Relaxed structures: InGaNAs

In InGaNAs, every Ga atom was replaced by B, Al or Sb. Each began in the structure of InGaNAs, and the atoms and the lattice relaxed within its symmetry.

InAlNAs (R3m), relaxed in PBEsol:
{"group": "R3m", "cell": {"a": 3.755, "c": 18.344}, "sites": [["Al", "3a", 0, 0, 0.4837], ["As", "3a", 0, 0, 0.8713], ["In", "3a", 0, 0, 0.0133], ["N", "3a", 0, 0, 0.3817]]}

InAlNAs (R3m), held on the lattice of InGaNAs, relaxed in PBEsol:
{"group": "R3m", "cell": {"a": 3.754, "c": 18.505}, "sites": [["Al", "3a", 0, 0, 0.4834], ["As", "3a", 0, 0, 0.8714], ["In", "3a", 0, 0, 0.0131], ["N", "3a", 0, 0, 0.382]]}
